Relaxed structures: LaPtSb

In LaPtSb, one Sb atom in 8 was replaced by Cd or Sn. All runs used one cell of 24 atoms, in which the atoms and the lattice relaxed.

LaPtSb (F-43m), relaxed in PBE (CP2K):
{"group": "F-43m", "cell": {"a": 6.889}, "sites": [["La", "4b", 0, 0, 0.5], ["Pt", "4c", 0.25, 0.25, 0.25], ["Sb", "4a", 0, 0, 0]]}

Cd substituting for Sb in LaPtSb (F-43m), 1 in 8, relaxed in PBEsol (GPAW):
{"group": "F-43m", "cell": {"a": 13.542}, "sites": [["Cd", "4a", 0, 0, 0], ["La", "4c", 0.25, 0.25, 0.25], ["La", "4d", 0.25, 0.25, 0.75], ["La", "24f", 0, 0, 0.2497], ["Pt", "16e", 0.1251, 0.1251, 0.3749], ["Pt", "16e", 0.1284, 0.1284, 0.8716], ["Sb", "4b", 0, 0, 0.5], ["Sb", "24g", 0.0014, 0.25, 0.25]]}

Cd substituting for Sb in LaPtSb (F-43m), 1 in 8, relaxed in PBE (CP2K):
{"group": "F-43m", "cell": {"a": 13.799}, "sites": [["Cd", "4a", 0, 0, 0], ["La", "4c", 0.25, 0.25, 0.25], ["La", "4d", 0.25, 0.25, 0.75], ["La", "24f", 0, 0, 0.25], ["Pt", "16e", 0.1252, 0.1252, 0.3748], ["Pt", "16e", 0.1279, 0.1279, 0.8721], ["Sb", "4b", 0, 0, 0.5], ["Sb", "24g", 0.0013, 0.25, 0.25]]}

Sn substituting for Sb in LaPtSb (F-43m), 1 in 8, relaxed in PBEsol (GPAW):
{"group": "F-43m", "cell": {"a": 13.544}, "sites": [["La", "4c", 0.25, 0.25, 0.25], ["La", "4d", 0.25, 0.25, 0.75], ["La", "24f", 0, 0, 0.2502], ["Pt", "16e", 0.124, 0.124, 0.876], ["Pt", "16e", 0.1257, 0.1257, 0.3743], ["Sb", "4b", 0, 0, 0.5], ["Sb", "24g", 0.0002, 0.25, 0.75], ["Sn", "4a", 0, 0, 0]]}

Sn substituting for Sb in LaPtSb (F-43m), 1 in 8, relaxed in PBE (CP2K):
{"group": "F-43m", "cell": {"a": 13.798}, "sites": [["La", "4c", 0.25, 0.25, 0.25], ["La", "4d", 0.25, 0.25, 0.75], ["La", "24f", 0, 0, 0.2501], ["Pt", "16e", 0.1239, 0.1239, 0.8761], ["Pt", "16e", 0.1257, 0.1257, 0.3743], ["Sb", "4b", 0, 0, 0.5], ["Sb", "24g", 0.0003, 0.25, 0.75], ["Sn", "4a", 0, 0, 0]]}
